Crystal record: HfTa3Pt4Si4 (Pm)

HfTa3Pt4Si4 was built from HfZr3Pt4Si4 (Pm; itself made from ZrPtSi by substitution) by replacing Zr by Ta.

Method
r2SCAN: meta-GGA DFT (VASP), gave the structure
PET-OMat-S: machine-learned potential, relaxed for itself

Computing times, on virtual CPUs of a shared Intel Xeon server
Method | k-points | One run
r2SCAN (VASP) | 5×9×5 | not given
r2SCAN (GPAW) | 5×9×5 | 5.9 min on 8 CPUs
SCAN (VASP) | 5×9×5 | not given
PET-OMat-S | n/a | under 1 s on 1 CPU
One run is the wall time to compute the 12-atom cell from scratch, at fixed geometry with those k-points, plus any analysis of its bands, orbitals and charges, which differs between methods.

The density of states is a broadened average over interpolated bands, and can be 20% or more from the value at the Fermi level itself.

Structure
The crystal is monoclinic (Pm). Its primitive cell in POSCAR format:
HfTa3Pt4Si4
1.0
6.4626 0 -0.0125
0 3.8321 0
-0.0144 0 7.4091
Si Ta Hf Pt
4 3 1 4
Direct
0.2668 0.5 0.1303
0.7672 0.5 0.3723
0.241 0 0.6216
0.7282 0 0.8772
0.9706 0 0.1714
0.4751 0 0.3348
0.5286 0.5 0.6615
0.0252 0.5 0.8294
0.648 0.5 0.0646
0.1508 0.5 0.4365
0.8523 0 0.568
0.346 0 0.9325

Properties
Method | Formation energy (eV/atom) | Volume per atom (Å³) | Bulk modulus (GPa) | Density of states within 0.4 eV of E_F (states/eV per atom)
r2SCAN | −0.851 | 15.29 | n/a | 0.46
PET-OMat-S | −0.826 | 15.49 | 214 | n/a

It has no band gap in r2SCAN, and the states at the Fermi level are mainly Ta d and Pt d.

Stability
At 0 K, PET-OMat-S finds no imaginary vibration in a supercell of 48 atoms.